Relaxed structures: NaCl

One point defect at a time was put into NaCl: Na vacancy; Cl vacancy; Li interstitial. The perfect cell has 32 atoms. Its lattice was held, and the atoms relaxed.

A neutral Na vacancy in NaCl (Fm-3m), 32-atom cell, relaxed in PBEsol (GPAW):
{"group": "Im-3m", "cell": {"a": 11.178}, "sites": [["Cl", "8c", 0.25, 0.25, 0.25], ["Cl", "12d", 0, 0.25, 0.5], ["Cl", "12e", 0, 0, 0.2576], ["Na", "6b", 0, 0, 0.5], ["Na", "24h", 0, 0.2467, 0.2467]]}

A neutral Cl vacancy in NaCl (Fm-3m), 32-atom cell, spin-polarized, relaxed in PBEsol (GPAW):
{"group": "Im-3m", "cell": {"a": 11.178}, "sites": [["Cl", "6b", 0, 0, 0.5], ["Cl", "24h", 0, 0.25, 0.25], ["Na", "8c", 0.25, 0.25, 0.25], ["Na", "12d", 0, 0.25, 0.5], ["Na", "12e", 0, 0, 0.2496]]}

A neutral Li interstitial in NaCl (Fm-3m), 32-atom cell, relaxed in PBEsol (GPAW):
{"group": "I-43m", "cell": {"a": 11.178}, "sites": [["Cl", "8c", 0.1182, 0.1182, 0.8818], ["Cl", "24g", 0.1191, 0.3718, 0.6282], ["Li", "2a", 0, 0, 0], ["Na", "8c", 0.1438, 0.1438, 0.1438], ["Na", "24g", 0.1213, 0.1213, 0.6261]]}
